Computed properties of MoNiB2 (Pnma)

The starting structure is a calculated one from the Alexandria database (agm005694988).

Method
The geometry is from r2SCAN (VASP, 520 eV cutoff) under symmetry constraints. Values from PBEsol (VASP) and the machine-learned potential SevenNet-l3i5 follow a separate relaxation.

Computing times, on virtual CPUs of a shared Intel Xeon server
Method | k-points | One run
r2SCAN (VASP) | 6×11×4 | not given
r2SCAN (GPAW) | 6×11×4 | 8.9 min on 8 CPUs
PBEsol (VASP) | 6×11×4 | not given
SevenNet-l3i5 | n/a | 1.5 s on 1 CPU
One run is the wall time to compute the 16-atom cell from scratch, at fixed geometry with those k-points, plus any analysis of its bands, orbitals and charges, which differs between methods.

The properties listed below are for a state with no moment on Ni. The density of states is a broadened average over interpolated bands, and can be 20% or more from the value at the Fermi level itself.

Properties
Method | Formation energy (eV/atom) | Volume per atom (Å³) | Bulk modulus (GPa) | Density of states within 0.4 eV of E_F (states/eV per atom)
r2SCAN | −0.394 | 9.24 | n/a | 0.27
PBEsol | −0.444 | 9.14 | n/a | 0.28
SevenNet-l3i5 | −0.412 | 9.39 | 302 | n/a

It has no band gap in r2SCAN, and the states at the Fermi level are mainly Mo d and Ni d.

Stability
At 0 K, SevenNet-l3i5 finds no imaginary vibration in a supercell of 64 atoms.

Structure
{"space_group": "Pnma (No. 62)", "abc_angstrom": [5.289, 3.112, 8.981], "angles": [90, 90, 90], "sites": [["B", "4c", 0.0285, 0.25, 0.3364], ["B", "4c", 0.1908, 0.25, 0.164], ["Ni", "4c", 0.1601, 0.25, 0.5513], ["Mo", "4c", 0.1362, 0.25, 0.8382]]}